Orthorhombic SmLa2Co11 from first principles

The starting structure is that of La3Al11 (Immm), with the La on one of its sites replaced by Sm, and Al replaced by Co.

VASP relaxed the atoms and the lattice in PBE, with PBE PAW potentials (Co, La, Sm_3), a 520 eV cutoff, Gaussian smearing of 0.1 eV and 7×7×7 k-points along the computed cell's own vectors. The spins are collinear and spin–orbit coupling is left out, so no moment has an orbital part. An atom's moment is the part within a sphere round it, so the atoms' moments needn't add up to the cell's. In a test, such moments on V to Ni lay typically 0.2 to 0.4 μB from measured ordered moments. In a test, a search of spin orders like the one below ended with antiparallel spins for three in four known antiferromagnets, and with parallel ones for seven in eight ferromagnets.

Computing times, on virtual CPUs of a shared server
Method | k-points | Work | Runs | Total CPU time
PBE (VASP) | 7×7×7 | 1 cell of 14 atoms, relaxed | 6 | 9.7 h
A total includes any relaxation, mostly from another method's geometry, and further runs for band edges, spin states, other properties or references, whose cells and meshes can differ.

The 4f electrons of Sm are frozen in the core, as in Sm³⁺, so no computed moment includes theirs. By Hund's rules the free ion has 0.71 μB, from spin and orbit together, and a crystal's field can lower that. The PBE formation energy is against the pure elements, each relaxed by the same method, and has no fitted corrections. In a test on known compounds, such values lay typically 0.05 eV per atom from measured enthalpies, and over 0.18 in one case of ten. It doesn't show whether the crystal is stable against other compounds.

Net spin moment of the 14-atom cell, without the 4f electrons of Sm: PBE gives 14.37 μB
Formation energy: PBE gives 0.019 eV/atom
Volume: PBE gives 16.25 Å³ per atom

In PBE the state given has parallel spins, and no gap or one of under 0.1 eV. Its spins started with sizes of 2.5 μB on Co. The crystal was first relaxed from a start with parallel spins, and two other patterns of signs were then tried at that geometry. The first state is the one given. The nearest other had antiparallel spins that cancel, and lay 19 meV per atom of Co above it. An order that wasn't tried may lie lower. The relaxation kept the symmetry of the atoms and their starting spins. Any distortions of under 0.02 Å were then averaged out.

The crystal is orthorhombic (Immm). Its 14-atom cell in JSON:
{"lattice_angstrom": [[4.0198, 0.0, 0.0], [-2.0099, 4.7403, 5.9685], [2.0099, -4.7403, 5.9685]], "species": ["Co", "Co", "Co", "Co", "Co", "Co", "Co", "Co", "Co", "Co", "Co", "La", "La", "Sm"], "fractional": [[0.0, 0.0, 0.0], [0.7168, 0.2168, 0.7832], [0.2832, 0.7832, 0.2168], [0.7957, 0.4884, 0.8971], [0.2043, 0.5116, 0.1029], [0.7957, 0.1029, 0.5116], [0.2043, 0.8971, 0.4884], [0.7733, 0.6676, 0.1209], [0.2267, 0.3324, 0.8791], [0.7733, 0.8791, 0.3324], [0.2267, 0.1209, 0.6676], [0.5, 0.1924, 0.1924], [0.5, 0.8076, 0.8076], [0.5, 0.5, 0.5]]}

Spin moments in μB, without the 4f electrons of Sm, in the same order of atoms:
PBE: 1.50 1.50 1.50 1.43 1.43 1.43 1.43 1.39 1.39 1.39 1.39 −0.20 −0.20 −0.21